Relaxed structures: CsKMgPb

In CsKMgPb, one Mg atom in 8 was replaced by Li, Be or Ba. All runs used one cell of 32 atoms, in which the atoms and the lattice relaxed.

CsKMgPb (P21/m), relaxed in PBEsol:
{"group": "P2_1/m", "cell": {"a": 7.054, "b": 6.598, "c": 7.6, "beta": 105.01}, "sites": [["Cs", "2e", 0.451, 0.25, 0.8093], ["K", "2e", 0.1903, 0.75, 0.5157], ["Mg", "2a", 0, 0, 0], ["Pb", "2e", 0.2332, 0.25, 0.276]]}

CsKMgPb (P21/m), relaxed in r2SCAN+rVV10:
{"group": "P2_1/m", "cell": {"a": 7.012, "b": 6.596, "c": 7.726, "beta": 105.69}, "sites": [["Cs", "2e", 0.4446, 0.25, 0.807], ["K", "2e", 0.1998, 0.75, 0.5148], ["Mg", "2a", 0, 0, 0], ["Pb", "2e", 0.2244, 0.25, 0.2764]]}

Li substituting for Mg in CsKMgPb (P21/m), 1 in 8, spin-polarized, relaxed in r2SCAN:
32
Lattice="-5.147 6.6725 -7.4146 5.1213 6.6515 7.4142 9.0856 -0.0175 -7.6172" pbc="T T T"
K 4.342 8.314 -11.201
Pb 0.933 8.326 -9.558
Cs 5.538 4.964 -9.009
Mg 9.073 6.625 -7.608
Mg 1.977 3.325 -7.52
Mg 1.963 6.659 -7.516
Cs 5.55 1.662 -6.127
Cs 5.514 8.318 -6.118
Cs -1.612 8.353 -6.023
Pb 10.145 4.958 -5.593
Pb 10.106 11.654 -5.594
Pb 2.993 4.991 -5.474
K 6.742 4.992 -3.924
K 6.721 11.645 -3.94
K -0.416 5.003 -3.831
K 9.475 8.312 -3.797
K 2.33 1.652 -3.694
K 2.326 8.324 -3.677
Pb 6.066 8.312 -2.142
Pb -1.072 1.687 -2.024
Pb -1.059 8.314 -2.024
Cs 10.664 4.957 -1.582
Cs 3.523 4.983 -1.491
Cs 3.533 11.65 -1.499
Mg 7.096 3.319 -0.097
Mg 7.097 6.648 -0.102
Mg 0 0.019 -0.009
Li -0.006 3.331 0
Mg -0.019 9.993 0
Cs 3.53 8.339 1.379
Pb 8.128 4.984 1.939
K 4.719 4.984 3.594

Li substituting for Mg in CsKMgPb (P21/m), 1 in 8, spin-polarized, relaxed in PBEsol:
32
Lattice="-5.1333 6.6155 -7.3004 5.1029 6.5791 7.2893 8.9528 -0.0147 -7.4222" pbc="T T T"
Pb 4.931 4.967 -12.71
K 4.195 8.246 -10.948
Cs 5.453 4.922 -8.788
Mg 8.946 0.013 -7.428
Mg 1.91 3.301 -7.363
Mg 1.902 6.599 -7.364
Mg 1.894 9.897 -7.365
Cs 5.434 1.647 -6.008
Cs 5.405 8.235 -6
Cs -1.648 8.276 -5.94
Pb 10.072 4.915 -5.41
Pb 2.998 4.951 -5.329
Pb 2.987 11.548 -5.34
K 6.662 11.531 -3.859
K 6.686 4.941 -3.838
K -0.391 4.952 -3.78
K 9.314 8.224 -3.661
K 2.251 1.641 -3.59
K 2.245 8.246 -3.579
Pb 5.94 1.632 -2.099
Pb 5.92 8.229 -2.099
Pb -1.127 8.231 -2.018
Cs 10.565 4.9 -1.48
Cs 3.504 4.935 -1.419
Cs 3.502 11.542 -1.439
Mg 7.02 6.581 -0.069
Li -0.008 3.299 -0.003
Mg -0.009 6.57 0.001
Mg -0.023 9.896 -0.008
Cs 3.475 8.261 1.341
K 4.727 4.938 3.523
Pb 3.968 8.247 5.272

Be substituting for Mg in CsKMgPb (P21/m), 1 in 8, relaxed in r2SCAN:
32
Lattice="-5.0331 6.6113 -7.4295 4.9742 6.5141 7.383 9.0486 -0.0162 -7.7439" pbc="T T T"
Pb 5.016 4.945 -13.102
K 4.381 8.179 -11.285
Pb 0.988 8.215 -9.656
Cs 5.538 4.853 -9.109
Mg 8.95 6.396 -7.863
Mg 1.993 6.579 -7.598
Cs 5.504 8.196 -6.263
Cs 5.671 1.741 -6.237
Cs -1.552 8.304 -6.087
Pb 9.829 4.646 -5.849
Pb 2.998 4.943 -5.54
K 6.587 11.467 -4.059
K 6.55 4.892 -3.986
K 9.335 8.118 -4.022
K -0.394 4.978 -3.911
K 2.469 1.655 -3.782
K 2.373 8.205 -3.755
Pb 5.994 8.158 -2.266
Pb -1.03 8.213 -2.094
Pb -0.81 1.901 -1.918
Cs 10.515 4.925 -1.738
Cs 3.456 11.476 -1.55
Cs 3.348 4.806 -1.53
Mg 7.007 3.259 -0.18
Mg 6.997 6.53 -0.192
Mg 6.987 9.801 -0.204
Be -0.015 3.281 -0.012
Mg -0.044 9.844 -0.035
Mg 0.069 0.151 0.096
Cs 3.479 8.135 1.354
Pb 7.999 4.903 1.882
K 4.658 4.942 3.638

Be substituting for Mg in CsKMgPb (P21/m), 1 in 8, relaxed in PBEsol:
32
Lattice="-5.0538 6.5409 -7.3342 4.9935 6.4389 7.284 8.9085 -0.0147 -7.5231" pbc="T T T"
Pb 4.935 4.899 -12.803
K 4.198 8.092 -11.004
Cs 5.424 4.812 -8.887
Mg 8.796 6.28 -7.664
Mg 1.912 6.508 -7.441
Cs 5.543 1.722 -6.082
Cs 5.383 8.103 -6.119
Cs -1.6 8.204 -5.995
Pb 9.771 4.572 -5.64
Pb 3.008 4.893 -5.401
Pb 2.974 11.39 -5.411
K 6.517 4.835 -3.87
K -0.374 4.924 -3.878
K 6.543 11.337 -3.948
K 9.178 8.028 -3.85
K 2.361 1.641 -3.678
K 2.275 8.118 -3.65
Pb 5.844 8.065 -2.188
Pb 5.871 1.582 -2.147
Pb -1.111 8.118 -2.08
Pb -0.892 1.903 -1.908
Cs 10.457 4.881 -1.59
Cs 3.335 4.753 -1.466
Cs 3.435 11.352 -1.479
Mg 6.95 3.221 -0.121
Mg 6.936 6.457 -0.132
Mg 6.922 9.693 -0.144
Be -0.015 3.245 -0.013
Mg -0.045 9.735 -0.038
Mg 0.082 0.196 0.115
Cs 3.414 8.033 1.326
K 4.693 4.886 3.585

Ba substituting for Mg in CsKMgPb (P21/m), 1 in 8, relaxed in r2SCAN:
32
Lattice="-5.4502 6.6478 -7.5 5.5058 6.7867 7.5872 9.2718 -0.0103 -7.451" pbc="T T T"
Pb 4.943 5.121 -13.06
K 4.335 8.32 -10.94
Pb 0.884 8.378 -9.495
Cs 5.477 5.025 -8.955
Mg 1.888 3.347 -7.495
Mg 1.925 6.677 -7.454
Mg 1.961 10.008 -7.413
Mg 9.458 6.916 -7.122
Cs -1.628 8.33 -5.952
Cs 5.396 1.563 -5.923
Cs 5.588 8.318 -5.874
Pb 2.965 4.977 -5.413
Pb 10.776 5.314 -5.151
K -0.486 5.035 -3.967
K 2.034 1.575 -3.781
K 7.08 11.768 -3.762
K 7.266 5.132 -3.626
K 2.275 8.374 -3.558
K 9.809 8.499 -3.462
Pb 6.344 8.453 -1.934
Pb -1.093 8.234 -1.848
Cs 3.904 5.144 -1.485
Cs 3.767 11.823 -1.446
Cs 11.054 4.943 -1.253
Ba 0.014 3.359 0.022
Mg 7.403 6.747 0.09
Mg 0.042 10.076 0.065
Cs 3.751 8.551 1.433
Pb 8.461 5.04 2.113
K 4.996 4.995 3.642
Pb 4.03 8.179 5.331
Mg 5.347 6.578 7.302

Ba substituting for Mg in CsKMgPb (P21/m), 1 in 8, relaxed in PBEsol:
32
Lattice="-5.3788 6.6191 -7.3735 5.3793 6.646 7.3999 9.1204 -0.0147 -7.3076" pbc="T T T"
Pb 4.914 5.106 -12.794
K 4.211 8.23 -10.758
Cs 5.377 4.968 -8.781
Mg 1.851 3.327 -7.365
Mg 1.871 6.618 -7.334
Mg 1.891 9.91 -7.302
Mg 9.28 6.804 -7.031
Cs 5.289 1.565 -5.854
Cs -1.635 8.269 -5.887
Cs 5.434 8.21 -5.824
Pb 2.955 4.939 -5.278
Pb 2.987 11.577 -5.281
Pb 10.67 5.218 -5.046
K -0.469 5.007 -3.909
K 6.914 11.612 -3.781
K 2.013 1.593 -3.666
K 7.108 5.024 -3.629
K 2.207 8.271 -3.487
K 9.531 8.363 -3.45
Pb 6.166 1.678 -2.016
Pb 6.134 8.306 -1.987
Pb -1.172 8.131 -1.874
Cs 3.832 5.053 -1.441
Cs 3.687 11.673 -1.443
Cs 10.856 4.817 -1.221
Ba 0 3.316 0.007
Mg 0 9.949 0.02
Mg 7.25 6.632 0.053
Cs 3.644 8.447 1.326
K 4.969 4.901 3.556
Pb 3.83 8.046 5.152
Mg 5.22 6.459 7.137

Ba substituting for Mg in CsKMgPb (P21/m), 1 in 8, relaxed in r2SCAN+rVV10:
32
Lattice="-5.257 6.604 -7.444 5.2738 6.6754 7.4984 9.0989 -0.0176 -7.5151" pbc="T T T"
Pb 4.899 5.092 -13.028
K 4.331 8.253 -10.974
Cs 5.376 4.981 -9.002
Mg 1.909 3.316 -7.497
Mg 1.925 6.613 -7.466
Mg 1.941 9.91 -7.435
Mg 9.252 6.824 -7.204
Cs 5.361 1.537 -6.001
Cs 5.503 8.237 -5.962
Cs -1.526 8.245 -5.93
Pb 2.958 4.936 -5.405
Pb 2.989 11.569 -5.399
Pb 10.541 5.241 -5.195
K -0.481 4.974 -3.958
K 6.791 11.63 -3.859
K 2.15 1.583 -3.739
K 6.957 5.039 -3.749
K 2.333 8.271 -3.574
K 9.519 8.405 -3.581
Pb 6.149 1.686 -2.082
Pb 6.135 8.333 -2.035
Pb -1.048 8.134 -1.904
Cs 3.746 5.085 -1.487
Cs 3.621 11.665 -1.472
Cs 10.732 4.847 -1.36
Ba 0.004 3.32 0.014
Mg 7.191 6.649 0.005
Mg 0.013 9.96 0.041
Cs 3.649 8.451 1.371
K 4.862 4.892 3.591
Pb 3.84 8.057 5.205
Mg 5.129 6.473 7.215
